Crystal record: Ga4Al4N2As5P (Cm)

This crystal was derived from Ga2Al2NP3 (C2; itself made from GaP by substitution) by rearranging the Al and Ga atoms into a pattern of space group Cm, then replacing 83.3% of the P by As in an ordered pattern.

The geometry is from PBE (VASP, 520 eV cutoff) under symmetry constraints. Single-point runs followed with the hybrid PBE0@PBE (GPAW). Values from the machine-learned potential MACE-MPA-0 follow a separate relaxation.

Computing times, on virtual CPUs of a shared server
Method | k-points | One run
PBE (VASP) | 4×4×3 | not given
PBE0@PBE (GPAW) | 2×2×2 | 1.7 min on 4 CPUs
MACE-MPA-0 | n/a | under 1 s on 1 CPU
One run is the wall time to compute the 16-atom cell from scratch, at fixed geometry with those k-points, plus any analysis of its bands, orbitals and charges, which differs between methods.

The formation energy's elemental references include orthorhombic P.

Method | Band gap (eV) | Formation energy (eV/atom) | Volume per atom (Å³) | Bulk modulus (GPa)
PBE | 0.41 | −0.418 | 19.41 | n/a
PBE0@PBE | 1.78 | n/a | n/a | n/a
MACE-MPA-0 | n/a | −0.431 | 19.45 | 76

In PBE the gap is nearly direct in this ordered cell; the valence edge is mainly As p.

At 0 K, MACE-MPA-0 finds no imaginary vibration in a supercell of 64 atoms. Its PBE energy of mixing from Ga2Al2NP3 and Ga2Al2NAs3 in the Cm structure is +11 meV/atom.

The crystal is monoclinic (Cm). Its primitive cell in fractional coordinates:
a, b, c = 6.551, 6.551, 7.642 Å; α, β, γ = 89.89°, 89.89°, 71.29°
N 0.6809 0.3156 0.1767
N 0.1833 0.8181 0.6782
Al 0.3658 0.4246 0.1821
Al 0.7919 0.4266 0.9751
Al 0.2859 0.9206 0.4687
Al 0.7898 0.0005 0.1821
Ga 0.8543 0.9163 0.6822
Ga 0.7993 0.4341 0.3954
Ga 0.2933 0.9281 0.9004
Ga 0.2815 0.4891 0.6822
As 0.6847 0.3195 0.683
As 0.6847 0.8155 0.9379
As 0.189 0.3111 0.4283
As 0.1807 0.3195 0.9379
As 0.6763 0.8238 0.4283
P 0.1803 0.8151 0.1832